Crystal record: Cd2TiO4 (P4322)

This crystal was derived from Zn2TiO4 (P4322) by replacing Zn by Cd.

How was it computed?
We optimised the atoms and lattice with plane-wave r2SCAN in VASP, keeping the symmetry. We then ran the hybrid HSE06 (VASP) on the result. For comparison we relaxed it with PBEsol (GPAW) and the machine-learned potential MACE-MPA-0.

Computing times, on virtual CPUs of a shared Intel Xeon server
Method | k-points | One run
r2SCAN (VASP) | 4×4×3 | not given
r2SCAN (GPAW) | 4×4×3 | 64 min on 8 CPUs
PBEsol (GPAW) | 4×4×3 | 5.3 min on 8 CPUs
HSE06 (VASP) | 2×2×2 | not given
MACE-MPA-0 | n/a | 1.2 s on 1 CPU
One run is the wall time to compute the 28-atom cell from scratch, at fixed geometry with those k-points, plus any analysis of its bands, orbitals and charges, which differs between methods.

Where are the atoms?
data_Cd2TiO4
_symmetry_space_group_name_H-M 'P4322'
_symmetry_Int_Tables_number 95
_cell_length_a 6.482
_cell_length_b 6.482
_cell_length_c 8.757
_cell_angle_alpha 90
_cell_angle_beta 90
_cell_angle_gamma 90
loop_
_atom_site_label
_atom_site_fract_x
_atom_site_fract_y
_atom_site_fract_z
O1 0.0537 0.2835 0.2633
O2 0.2833 0.4823 0.0251
Ti1 0.5 0.2576 0
Cd1 0 0.262 0
Cd2 0.2481 0.2481 0.625

Ti has 6 O at 1.93 to 2.04 Å.

What does the calculation predict?
Property | Method and value
Band gap (eV) | r2SCAN gives 2.35, HSE06 gives 3.39, PBEsol gives 1.86
Formation energy (eV/atom) | r2SCAN gives −2.170, PBEsol gives −1.937, MACE-MPA-0 gives −2.052
Volume per atom (Å³) | r2SCAN gives 13.14, PBEsol gives 12.89, MACE-MPA-0 gives 13.52
Bulk modulus (GPa) | MACE-MPA-0 gives 133
Harmonic-mean electron mass (m_e) | r2SCAN gives 0.443, PBEsol gives 0.412
Harmonic-mean hole mass (m_e) | r2SCAN gives 1.33

In r2SCAN the gap is direct; the valence edge is mainly O p; the conduction edge is mainly Cd s and O s.

What is known of its stability?
At 0 K, MACE-MPA-0 finds no imaginary vibration at the zone centre.